Crystal record: K2TlInI4 (I4/mmm)

K2TlInI4 was derived from Tl3InI4 (I4/mmm) by replacing 66.7% of the Tl by K in an ordered pattern.

How was it computed?
We optimised the atoms and lattice with plane-wave r2SCAN in our DFT code, keeping the symmetry. We then ran the hybrid HSE06 (VASP) on the result. For comparison we relaxed it with PBEsol (our DFT code).

Computing times, on virtual CPUs of a shared AMD EPYC server
Method | k-points | One run
r2SCAN (our DFT code) | 5×5×5 | 69 s on 1 CPU
PBEsol (our DFT code) | 5×5×5 | 40 s on 1 CPU
revTPSS (VASP) | 5×5×5 | not given
TASK (VASP) | 5×5×5 | not given
HSE06 (VASP) | 3×3×3 | not given
HISS (our DFT code) | 3×3×3 | 44 s on 2 CPUs
One run is the wall time to compute the 8-atom cell from scratch, at fixed geometry with those k-points, plus any analysis of its bands, orbitals and charges, which differs between methods.

Spin-orbit coupling is left out of the properties listed below, though the crystal holds I and Tl. The formation energy's elemental references include the I2 molecule.

Where are the atoms?
data_K2TlInI4
_symmetry_space_group_name_H-M 'I4/mmm'
_symmetry_Int_Tables_number 139
_cell_length_a 7.05
_cell_length_b 7.05
_cell_length_c 14.098
_cell_angle_alpha 90
_cell_angle_beta 90
_cell_angle_gamma 90
loop_
_atom_site_label
_atom_site_fract_x
_atom_site_fract_y
_atom_site_fract_z
In1 0 0 0.5
I1 0 0.5 0
I2 0 0 0.2512
Tl1 0 0 0
K1 0 0.5 0.25

What is known of its stability?
At 0 K, r2SCAN finds a vibration that is very soft or unstable.

What does the calculation predict?
Property | r2SCAN | HSE06 | PBEsol
Band gap (eV) | 2.07 | 2.35 | 1.50
Formation energy (eV/atom) | −1.290 | n/a | −1.138
Volume per atom (Å³) | 43.79 | n/a | 41.32
Bulk modulus (GPa) | n/a | n/a | 15
Harmonic-mean electron mass (m_e) | 0.313 | n/a | 0.275
Harmonic-mean hole mass (m_e) | 0.33 | n/a | 0.26

In r2SCAN the gap is direct; the valence edge is mainly I p and In s; the conduction edge is mainly In p and Tl p. TASK in the program VASP disagrees on the band gap, giving 3.27 eV.